Computed properties of Al4N2AsSb (P3m1)

This crystal was derived from In4N2AsSb (P3m1; itself made from InAs by substitution) by replacing In by Al.

We optimised the atoms and lattice with plane-wave PBEsol in VASP, keeping the symmetry. For comparison we relaxed it with the machine-learned potential MACE-MPA-0.

Computing times, on virtual CPUs of a shared Intel Xeon server
Method | k-points | One run
PBEsol (VASP) | 13×13×3 | 1.7 min on 1 CPU
MACE-MPA-0 | n/a | under 1 s on 1 CPU
One run is the wall time to compute the 8-atom cell from scratch, at fixed geometry with those k-points, plus any analysis of its bands, orbitals and charges, which differs between methods.

The cell's proportions changed by 35% as it relaxed. A machine-learned potential finds that this structure, once disturbed, distorts and gains at least 43 meV per atom. The density of states is a broadened average over interpolated bands, and can be 20% or more from the value at the Fermi level itself.

Property | Method and value
Formation energy (eV/atom) | PBEsol gives −0.548, MACE-MPA-0 gives −0.539
Volume per atom (Å³) | PBEsol gives 15.81, MACE-MPA-0 gives 16.76
Density of states at E_F (states/eV per atom) | PBEsol gives 0.27

It has no band gap in PBEsol. The hybrid HSE06 in the program VASP has no result, as it failed a test of convergence.

At 0 K, MACE-MPA-0 finds it unstable against strain.

The crystal is trigonal (P3m1). Its primitive cell in POSCAR format:
Al4N2AsSb
1.0
3.1655 0 0
-1.5827 2.7414 0
0 0 14.5784
N As Al Sb
2 1 4 1
Direct
0.6667 0.3333 0.4909
0.3333 0.6667 0.6585
0.6667 0.3333 0.867
0.6667 0.3333 0.3557
0.3333 0.6667 0.9863
0.6667 0.3333 0.6934
0.3333 0.6667 0.5255
0.3333 0.6667 0.1736